Relaxed structures: WSe2

One point defect at a time was put into a sheet of WSe2: W vacancy; Se vacancy; W-on-Se antisite. The perfect cell has 36 atoms. Its lattice was held, and the atoms relaxed.

A neutral Se vacancy in a sheet of WSe2, 36-atom cell, relaxed in PBE:
35
Lattice="9.9607 5.7508 0 -9.9607 5.7508 0 0 0 16.3879" pbc="T T F"
Se -1.556 0.966 6.531
Se 0.045 3.74 6.531
Se 3.275 3.74 6.531
Se -3.342 3.847 6.501
Se 6.662 3.847 6.501
Se -6.699 3.92 6.531
Se -5.084 6.717 6.531
Se -1.66 6.709 6.487
Se 1.66 6.684 6.501
Se 4.98 6.709 6.487
Se 0.059 9.671 6.531
W -3.31 1.919 8.166
W -5.011 4.81 8.196
W -1.656 4.782 8.166
W 1.66 4.757 8.196
W 4.976 4.782 8.166
W 8.331 4.81 8.196
W -3.331 7.669 8.166
W 0.007 7.676 8.166
W 3.313 7.676 8.166
W 0.108 1.854 8.255
W 3.212 1.854 8.255
W -8.301 4.917 8.255
Se -3.321 3.835 9.842
Se 6.642 3.834 9.842
Se -1.66 6.709 9.835
Se 1.66 6.708 9.842
Se 4.98 6.709 9.835
Se -1.645 0.981 9.871
Se -0.012 3.81 9.871
Se 3.332 3.81 9.871
Se -4.995 6.731 9.871
Se 0.027 9.586 9.871
Se 3.294 9.586 9.871
Se 1.66 0.958 10.031
